Crystal record: MgCr5Te3Se5 (Cm)

MgCr5Te3Se5 was derived from MgCr5S8 (F-43m) by replacing S by Te, then replacing 62.5% of the Te by Se in an ordered pattern.

Structure relaxed by r2SCAN in the program VASP. Relaxed separately: PBEsol (VASP) and the machine-learned potential SevenNet-0.

Computing times, on virtual CPUs of a shared Intel Xeon server
Method | k-points | One run
r2SCAN (VASP) | 5×5×5 | not given
r2SCAN (GPAW) | 5×5×5 | 12 min on 8 CPUs
PBEsol (VASP) | 5×5×5 | not given
TPSS (VASP) | 5×5×5 | not given
HSE06 (VASP) | 3×3×3 | not given
SevenNet-0 | n/a | under 1 s on 1 CPU
PBEsol+DMFT (w2dynamics) | 6×6×6 | not given
One run is the wall time to compute the 14-atom cell from scratch, at fixed geometry with those k-points, plus any analysis of its bands, orbitals and charges, which differs between methods. DMFT's k-points and times are for primitive cells, which can have fewer atoms, and one run covers its bands and all the iterations of its loop.

An atom moved by 1.1 Å as the cell relaxed, so its bonds may not be those that it was built with. The cell's proportions changed by 23% as it relaxed. Bulk MgCr5Te3Se5 was computed with parallel spins. At its relaxed geometry under PBEsol, the lower of two antiparallel starts ends about 50 meV per magnetic atom higher, and no other order was tried.

The crystal is monoclinic (Cm). Its primitive cell in fractional coordinates:
a, b, c = 7.761, 7.495, 7.495 Å; α, β, γ = 67.74°, 58.74°, 58.74°
Mg 0.0949 0.8902 0.8902
Se 0.6297 0.1743 0.5704
Se 0.6297 0.5704 0.1743
Se 0.1135 0.6608 0.6608
Se 0.1184 0.575 0.1868
Se 0.1184 0.1868 0.575
Te 0.5837 0.6567 0.6567
Te 0.1822 0.0857 0.0857
Te 0.6277 0.0959 0.0959
Cr 0.6706 0.8436 0.8436
Cr 0.3673 0.8735 0.3823
Cr 0.3673 0.3823 0.8735
Cr 0.3664 0.3826 0.3826
Cr 0.8803 0.3722 0.3722

At 0 K, SevenNet-0 finds no imaginary vibration at the zone centre.

Property | r2SCAN | PBEsol | SevenNet-0
Formation energy (eV/atom) | −0.745 | −0.394 | −0.505
Spin moment per atom (μB) | 1.14 | 1.14 | n/a
Volume per atom (Å³) | 22.50 | 21.40 | 22.64
Bulk modulus (GPa) | n/a | n/a | 59

It has no band gap in r2SCAN, and the states at the Fermi level are mainly Cr d. OFR2 in the program VASP has no result, as it failed a test of convergence. Dynamical mean-field theory (PBEsol+DMFT in w2dynamics; U = 4.5 eV and J = 0.7 eV on Cr d; a static U of 3 eV on Se p and 2 eV on Te p) describes the paramagnet at 600 K. Such results depend on U and J, and some true Mott insulators stay metals. The paramagnet is a bad metal, in which d electrons of Cr scatter too strongly to form quasiparticles, so it has no mass enhancement. It has unscreened d moments of up to 3.9 μB.